Relaxed structures: MgZnSSe

Films of MgZnSSe with (11-20) faces were cut to different thicknesses. Each has the bulk's composition, and bare surfaces. Indices refer to the conventional cell of the ordered crystal (P3m1). The in-plane lattice was held at the bulk's, and all atoms relaxed.

The (11-20) surface of MgZnSSe (P3m1), 6.1 Å film, relaxed in PBE (VASP):
12
Lattice="6.6406 0 0 0 6.985 0 0 0 17.0342" pbc="T T F"
Se 2.379 5.653 6.249
S 5.832 1.228 6.511
Mg 3.478 0.866 6.738
Zn 0.16 6.192 6.967
Se 2.351 2.3 8.517
Zn 6.438 2.318 8.517
Mg 3.24 4.715 8.517
S 5.78 4.7 8.517
Zn 0.16 6.192 10.068
Mg 3.478 0.866 10.296
S 5.832 1.228 10.523
Se 2.379 5.653 10.785
